Crystal record: Hg3Al3S3IBr2 (P31m)

Hg3Al3S3IBr2 was modelled from HgAlSCl (Cm) by replacing Cl by Br, then replacing 33.3% of the Br by I in an ordered pattern.

PBEsol: plane-wave DFT (our DFT code), gave the structure
HSE06: hybrid DFT (VASP), at the PBEsol geometry
PET-OMat-S+D3(BJ): machine-learned potential, relaxed for itself

Computing times, on virtual CPUs of a shared AMD EPYC server
Method | k-points | One run
PBEsol (our DFT code) | 4×4×3 | 28 s on 1 CPU
r2SCAN (our DFT code) | 4×4×3 | 26 s on 1 CPU
HSE06 (VASP) | 3×3×2 | not given
HSE03 (VASP) | 3×3×2 | not given
PET-OMat-S+D3(BJ) | n/a | under 1 s on 1 CPU
One run is the wall time to compute the 12-atom cell from scratch, at fixed geometry with those k-points, plus any analysis of its bands, orbitals and charges, which differs between methods.

Spin-orbit coupling is left out of the properties listed below, though the crystal holds Hg and I. The formation energy's elemental references include the Br2 molecule, the I2 molecule and the S8 molecule.

Method | Band gap (eV) | Formation energy (eV/atom) | Volume per atom (Å³) | Bulk modulus (GPa)
PBEsol | 0.85 | −0.733 | 27.66 | 16
HSE06 | 1.33 | n/a | n/a | n/a
PET-OMat-S+D3(BJ) | n/a | −0.826 | 27.77 | 20

In PBEsol the gap is direct in this ordered cell; the valence edge is mainly Hg s. r2SCAN in our DFT code disagrees on the band gap, giving 1.70 eV.

At 0 K, PBEsol finds a vibration that is very soft or unstable, though local-orbital optB88-vdW in the program CP2K finds no imaginary vibration at the zone centre.

The crystal is trigonal (P31m). Its primitive cell in extended XYZ format, in Å:
12
Lattice="6.3047 0 0.643 3.1524 5.4884 0.3215 -0.9682 0 9.4932" pbc="T T T"
Al 4.474 0 4.735
Al 1.342 1.829 4.213
Al 4.494 3.659 4.534
S 2.533 0 3.424
S 5.613 1.787 3.738
S 2.461 3.701 3.416
I 4.223 0 7.197
Br 1.115 1.829 6.437
Br 4.268 3.659 6.758
Hg 0.516 0 9.46
Hg 2.524 2.494 9.664
Hg 5.676 2.995 9.986